Relaxed structures from a DFT study of Mo on Si's site in SiC (F-43m)

They can include metastable forms, forms that only their symmetry keeps from distorting, and reference structures, such as a clean host or a free molecule. Many lattices were held, and may come from another functional.

A supercell with the defect (32 C, 1 Mo and 31 Si atoms, charge +2), relaxed in r2SCAN:
64
Lattice="0 8.7081 0 -8.7081 0 0 0 0 8.7081" pbc="T T T"
Si -4.354 0 0
Mo 0 0 0
Si -2.212 2.212 0.028
Si -4.354 4.354 0
Si 0 4.354 0
Si -6.496 6.496 0.028
C -7.58 1.128 1.128
C -3.271 1.09 1.09
C -5.438 3.27 1.092
C -1.09 3.271 1.09
C -7.618 5.437 1.09
C -3.27 5.438 1.092
C -5.437 7.618 1.09
C -1.128 7.58 1.128
Si -2.212 0.028 2.213
Si -4.355 2.184 2.184
Si -0.028 2.212 2.213
Si -6.524 4.353 2.184
Si -2.184 4.355 2.184
Si -8.68 6.496 2.213
Si -4.353 6.525 2.184
Si -6.496 8.68 2.213
C -5.438 1.092 3.27
C -1.09 1.09 3.271
C -7.616 3.27 3.27
C -3.267 3.267 3.267
C -5.441 5.441 3.267
C -1.092 5.438 3.27
C -7.618 7.618 3.271
C -3.27 7.616 3.27
Si -4.354 0 4.354
Si 0 0 4.354
Si -6.524 2.184 4.353
Si -2.184 2.184 4.355
Si -4.354 4.354 4.354
Si 0 4.354 4.354
Si -6.524 6.525 4.355
Si -2.184 6.525 4.353
C -7.618 1.09 5.438
C -3.27 1.092 5.439
C -5.441 3.267 5.442
C -1.092 3.27 5.439
C -7.616 5.438 5.439
C -3.267 5.441 5.442
C -5.438 7.616 5.439
C -1.09 7.618 5.438
Si -6.496 0.028 6.496
Si -8.68 2.212 6.496
Si -4.353 2.184 6.525
Si -6.524 4.355 6.525
Si -2.184 4.353 6.525
Si -4.355 6.525 6.525
Si -0.028 6.496 6.496
Si -2.212 8.68 6.496
C -5.437 1.09 7.618
C -1.128 1.128 7.581
C -7.618 3.271 7.618
C -3.27 3.27 7.616
C -5.438 5.438 7.616
C -1.09 5.437 7.618
C -7.581 7.581 7.581
C -3.271 7.618 7.618
Si -6.496 2.212 8.681
Si -2.212 6.496 8.681

A supercell with the defect (108 C, 1 Mo and 107 Si atoms, charge +2), relaxed in r2SCAN:
216
Lattice="0 13.0622 0 -13.0622 0 0 0 0 13.0622" pbc="T T T"
Si -8.695 0 0
Si -4.367 0 0
Si -6.531 2.18 0
Si -2.218 2.217 0.029
Si -4.363 4.364 0.004
Si 0 4.367 0
Si -10.882 6.531 0
Si -6.531 6.531 0
Si -2.18 6.531 0
Si -8.699 8.699 0.004
Si 0 8.695 0
Si -10.845 10.845 0.029
Si -6.531 10.882 0
C -11.934 1.128 1.132
C -7.619 1.089 1.089
C -3.273 1.091 1.091
C -9.79 3.272 1.092
C -5.445 3.267 1.089
C -1.091 3.272 1.091
C -11.973 5.443 1.089
C -7.618 5.444 1.09
C -3.268 5.445 1.089
C -9.795 7.617 1.089
C -5.444 7.618 1.09
C -1.089 7.619 1.089
C -11.972 9.789 1.091
C -7.618 9.795 1.089
C -3.271 9.791 1.092
C -1.125 11.938 1.125
C -9.79 11.971 1.091
C -5.443 11.973 1.089
Si -6.531 0 2.18
Si -2.217 0.029 2.217
Si -8.699 2.18 2.18
Si -4.368 2.187 2.187
Si -0.029 2.217 2.218
Si -10.883 4.364 2.18
Si -6.532 4.358 2.18
Si -2.187 4.367 2.187
Si -8.705 6.53 2.18
Si -4.357 6.532 2.18
Si 0 6.531 2.18
Si -10.875 8.695 2.187
Si -6.53 8.705 2.18
Si -2.179 8.699 2.179
Si -13.033 10.846 2.217
Si -8.695 10.875 2.187
Si -4.363 10.883 2.179
Si -10.845 13.034 2.218
C -9.79 1.092 3.273
C -5.445 1.089 3.268
C -1.091 1.091 3.273
C -11.97 3.272 3.273
C -7.62 3.267 3.267
C -3.268 3.267 3.268
C -9.796 5.443 3.267
C -5.443 5.443 3.267
C -1.089 5.445 3.268
C -11.974 7.617 3.268
C -7.619 7.619 3.267
C -3.267 7.62 3.267
C -9.795 9.794 3.268
C -5.443 9.796 3.267
C -1.092 9.791 3.271
C -11.972 11.971 3.273
C -7.618 11.973 3.268
C -3.271 11.97 3.271
Si -4.363 0.004 4.363
Si 0 0 4.367
Si -10.882 2.18 4.363
Si -6.532 2.18 4.357
Si -2.187 2.187 4.368
Si -8.706 4.356 4.356
Si -4.358 4.358 4.358
Si -0.004 4.364 4.363
Si -10.882 6.53 4.357
Si -6.531 6.531 4.356
Si -2.18 6.532 4.357
Si -13.058 8.699 4.363
Si -8.704 8.704 4.358
Si -4.356 8.706 4.356
Si -10.875 10.875 4.368
Si -6.53 10.882 4.357
Si -2.179 10.883 4.363
Si -8.699 13.058 4.363
C -11.973 1.089 5.443
C -7.618 1.09 5.444
C -3.268 1.089 5.445
C -9.796 3.266 5.443
C -5.443 3.266 5.443
C -1.089 3.267 5.445
C -11.972 5.444 5.444
C -7.62 5.443 5.443
C -3.267 5.443 5.443
C -9.796 7.619 5.443
C -5.443 7.619 5.443
C -1.09 7.618 5.444
C -11.974 9.795 5.445
C -7.619 9.796 5.443
C -3.267 9.796 5.443
C -9.795 11.973 5.445
C -5.444 11.973 5.444
C -1.089 11.973 5.443
Si -10.882 0 6.531
Si -6.531 0 6.531
Si -2.18 0 6.531
Si -8.705 2.18 6.53
Si -4.357 2.18 6.532
Si 0 2.18 6.531
Si -10.882 4.358 6.53
Si -6.531 4.356 6.531
Si -2.18 4.358 6.532
Si -8.706 6.531 6.531
Si -4.356 6.531 6.531
Si 0 6.531 6.531
Si -10.882 8.705 6.532
Si -6.531 8.706 6.531
Si -2.18 8.705 6.53
Si -8.705 10.882 6.532
Si -4.357 10.882 6.53
Si 0 10.882 6.531
C -9.795 1.089 7.618
C -5.444 1.09 7.618
C -1.089 1.089 7.619
C -11.973 3.267 7.618
C -7.619 3.266 7.619
C -3.267 3.267 7.62
C -9.796 5.443 7.619
C -5.443 5.443 7.62
C -1.09 5.444 7.618
C -11.972 7.618 7.618
C -7.62 7.619 7.62
C -3.267 7.619 7.619
C -9.796 9.796 7.62
C -5.443 9.796 7.619
C -1.089 9.795 7.618
C -11.973 11.973 7.619
C -7.618 11.973 7.618
C -3.268 11.973 7.618
Si -8.699 0.004 8.699
Si 0 0 8.695
Si -10.875 2.187 8.695
Si -6.53 2.18 8.705
Si -2.18 2.18 8.699
Si -13.058 4.364 8.699
Si -8.704 4.358 8.704
Si -4.356 4.356 8.706
Si -10.882 6.532 8.705
Si -6.531 6.531 8.706
Si -2.18 6.53 8.705
Si -8.706 8.706 8.706
Si -4.358 8.704 8.704
Si -0.004 8.699 8.699
Si -10.883 10.883 8.699
Si -6.532 10.882 8.705
Si -2.187 10.875 8.695
Si -4.363 13.058 8.699
C -11.972 1.091 9.79
C -7.618 1.089 9.795
C -3.273 1.092 9.79
C -9.795 3.268 9.795
C -5.443 3.266 9.796
C -1.092 3.272 9.79
C -11.973 5.445 9.795
C -7.619 5.443 9.796
C -3.267 5.443 9.796
C -9.796 7.619 9.796
C -5.443 7.619 9.796
C -1.089 7.617 9.795
C -11.97 9.79 9.79
C -7.62 9.796 9.796
C -3.268 9.794 9.795
C -9.79 11.97 9.79
C -5.445 11.973 9.795
C -1.091 11.971 9.79
Si -10.845 0.028 10.845
Si -13.034 2.217 10.845
Si -0.029 10.845 10.845
Si -2.218 13.034 10.845
Si -6.531 0 10.882
Si -8.695 2.187 10.875
Si -4.363 2.18 10.882
Si -10.875 4.367 10.875
Si -6.53 4.358 10.882
Si -2.18 4.364 10.883
Si -8.705 6.532 10.882
Si -4.357 6.53 10.882
Si 0 6.531 10.882
Si -10.882 8.699 10.882
Si -6.532 8.705 10.882
Si -2.187 8.695 10.875
Si -8.699 10.883 10.883
Si -4.368 10.875 10.875
C -1.132 1.128 11.934
C -11.934 11.93 11.934
C -9.79 1.091 11.972
C -5.443 1.089 11.973
C -11.972 3.272 11.972
C -7.618 3.267 11.973
C -3.273 3.272 11.97
C -9.795 5.445 11.973
C -5.444 5.444 11.972
C -1.089 5.443 11.973
C -11.973 7.619 11.973
C -7.618 7.618 11.972
C -3.268 7.617 11.974
C -9.79 9.79 11.97
C -5.445 9.795 11.974
C -1.091 9.789 11.972
C -7.619 11.973 11.973
C -3.273 11.971 11.972
Si -10.845 2.217 13.034
Si -2.217 10.846 13.033
Mo -13.059 0.003 13.059
Si -8.699 4.364 13.058
Si -4.363 8.699 13.058

A supercell with the defect (32 C, 1 Mo and 31 Si atoms, charge +2), relaxed in HSE06 with r2SCAN's correction to the forces for the k-mesh:
64
Lattice="0 8.6873 0 -8.6873 0 0 0 0 8.6873" pbc="T T T"
Si -2.206 2.208 0.029
Si -4.343 4.345 0
Si -6.479 6.481 0.029
C -7.569 1.118 1.12
C -3.264 1.087 1.089
C -5.427 3.26 1.09
C -1.089 3.263 1.089
C -7.601 5.423 1.089
C -3.262 5.425 1.09
C -5.425 7.599 1.089
C -1.121 7.566 1.121
Si -2.206 0.029 2.206
Si -4.344 2.179 2.177
Si -0.028 2.208 2.206
Si -6.508 4.343 2.177
Si -2.177 4.347 2.177
Si -8.658 6.482 2.206
Si -4.341 6.51 2.177
Si -6.479 8.659 2.206
C -5.427 1.089 3.262
C -1.089 1.087 3.264
C -7.599 3.26 3.262
C -3.26 3.258 3.26
C -5.429 5.428 3.26
C -1.09 5.425 3.262
C -7.601 7.599 3.264
C -3.262 7.597 3.262
Si -8.686 0.001 4.343
Si -4.343 0 4.343
Si -6.508 2.179 4.341
Si -2.177 2.179 4.344
Si -4.343 4.345 4.343
Si 0 4.345 4.343
Si -6.508 6.51 4.344
Si -2.177 6.51 4.341
C -7.601 1.087 5.425
C -3.262 1.089 5.427
C -5.429 3.258 5.429
C -1.09 3.26 5.427
C -7.599 5.425 5.427
C -3.26 5.428 5.429
C -5.427 7.597 5.427
C -1.089 7.599 5.425
Si -6.479 0.03 6.479
Si -8.657 2.208 6.479
Si -4.341 2.179 6.508
Si -6.508 4.346 6.508
Si -2.177 4.343 6.508
Si -4.344 6.51 6.508
Si -0.029 6.481 6.479
Si -2.206 8.659 6.479
C -5.425 1.087 7.601
C -1.12 1.118 7.569
C -7.601 3.262 7.601
C -3.262 3.26 7.599
C -5.427 5.425 7.599
C -1.089 5.423 7.601
C -7.569 7.567 7.569
C -3.264 7.599 7.601
Mo -8.686 0.001 8.686
Si -4.343 0.001 8.686
Si -6.479 2.208 8.657
Si -8.686 4.345 8.686
Si -2.206 6.482 8.658

A supercell with the defect (32 C, 1 Mo and 31 Si atoms, charge +2), relaxed in PBEsol with r2SCAN's correction to the forces for the k-mesh:
64
Lattice="0 8.7165 0 -8.7165 0 0 0 0 8.7165" pbc="T T T"
Si -2.212 2.214 0.028
Si -6.503 6.505 0.028
C -7.592 1.124 1.127
C -3.275 1.09 1.092
C -5.445 3.271 1.095
C -1.092 3.274 1.092
C -7.627 5.441 1.092
C -3.273 5.443 1.094
C -5.443 7.625 1.092
C -1.125 7.592 1.125
Si -2.212 0.03 2.212
Si -4.358 2.186 2.185
Si -0.028 2.214 2.212
Si -6.53 4.358 2.185
Si -2.185 4.36 2.185
Si -8.687 6.505 2.212
Si -4.357 6.532 2.185
Si -6.503 8.689 2.212
C -5.445 1.092 3.273
C -1.092 1.09 3.275
C -7.624 3.272 3.273
C -3.271 3.269 3.271
C -5.448 5.446 3.271
C -1.094 5.443 3.273
C -7.627 7.625 3.275
C -3.273 7.622 3.273
Si -8.716 0.001 4.357
Si -4.357 0.001 4.357
Si -6.53 2.187 4.356
Si -2.185 2.186 4.358
Si -8.715 4.359 4.357
Si -4.357 4.359 4.357
Si -6.53 6.532 4.358
Si -2.185 6.532 4.357
C -7.626 1.09 5.443
C -3.273 1.092 5.445
C -5.447 3.269 5.447
C -1.095 3.271 5.445
C -7.624 5.443 5.445
C -3.271 5.446 5.448
C -5.445 7.622 5.445
C -1.092 7.625 5.443
Si -6.503 0.03 6.503
Si -8.687 2.214 6.503
Si -4.356 2.187 6.53
Si -6.53 4.36 6.53
Si -2.185 4.358 6.53
Si -4.358 6.532 6.53
Si -0.028 6.505 6.503
Si -2.212 8.689 6.503
C -5.443 1.09 7.626
C -1.127 1.124 7.592
C -7.626 3.274 7.626
C -3.273 3.272 7.624
C -5.445 5.443 7.624
C -1.092 5.441 7.627
C -7.593 7.59 7.593
C -3.275 7.625 7.626
Mo -8.715 0.002 8.715
Si -4.357 0.001 8.716
Si -6.503 2.214 8.687
Si -8.716 4.359 8.716
Si -4.357 4.359 8.715
Si -2.212 6.505 8.687
